Monoclinic MoWRe2S4Te4 from first principles

MoWRe2S4Te4 was derived from MoReS2Te2 (Cm; itself made from MoS2 by substitution) by replacing 50% of the Mo by W in an ordered pattern.

r2SCAN+D3(BJ): meta-GGA DFT (our DFT code), gave the structure
HSE06+D3(BJ): hybrid DFT (our DFT code), relaxed for itself
rVV10: plane-wave DFT (our DFT code), relaxed for itself
HSE12s: hybrid DFT (our DFT code), at the r2SCAN+D3(BJ) geometry

Computing times, on virtual CPUs of a shared AMD EPYC server
Method | k-points | One run
r2SCAN+D3(BJ) (our DFT code) | 10×6×10 | 2.5 min on 4 CPUs
r2SCAN+D3(BJ) (VASP) | 10×6×10 | not given
rVV10 (our DFT code) | 10×6×10 | 3.7 min on 2 CPUs
r2SCAN+SOC (our DFT code) | 10×6×10 | 3.7 min on 8 CPUs
HSE12s (our DFT code) | 10×6×10 | 3.1 min on 16 CPUs
HSE06+D3(BJ) (our DFT code) | 10×6×10 | 2.1 min on 16 CPUs
One run is the wall time to compute the 12-atom cell from scratch, at fixed geometry with those k-points, plus any analysis of its bands, orbitals and charges, which differs between methods.

The formation energy's elemental references include the S8 molecule. HSE06+D3(BJ) (our DFT code): In tests on layered crystals, this functional made a layer's own lattice about 1% too small, and put the layers about 3% too close. HSE06+D3(BJ) tends to make a metal's bands too wide and its moments too large, so a GGA is often nearer to measurement. HSE12s tends to make a metal's bands too wide and its moments too large, so a GGA is often nearer to measurement. HSE12s is a refit of the screened hybrid HSE06, with more exact exchange of half the range. The density of states is a broadened average over interpolated bands, and can be 20% or more from the value at the Fermi level itself.

The crystal is monoclinic (Cm). Its primitive cell in POSCAR format:
MoWRe2S4Te4
1.0
0 -3.2677 0
5.8978 0 0.0145
-3.207 1.6339 13.412
S W Mo Te Re
4 1 1 4 2
Direct
0.8179 0.1587 0.6357
0.0621 0.7245 0.1242
0.3142 0.6528 0.6284
0.4279 0.7785 0.8559
0.371 0.0347 0.7421
0.8718 0.5585 0.7436
0.2019 0.8642 0.4039
0.9415 0.2926 0.8829
0.6832 0.3286 0.3663
0.5628 0.2048 0.1257
0.6223 0.8925 0.2445
0.1234 0.5097 0.2468

Method | Formation energy (eV/atom) | Volume per atom (Å³) | Density of states within 0.4 eV of E_F (states/eV per atom)
r2SCAN+D3(BJ) | −0.417 | 21.55 | 0.21
HSE06+D3(BJ) | −0.450 | 19.82 | 0.13
rVV10 | −0.320 | 22.47 | 0.28
HSE12s | n/a | n/a | 0.15

It has no band gap in r2SCAN+D3(BJ). It has none in HSE12s or HSE06+D3(BJ) either.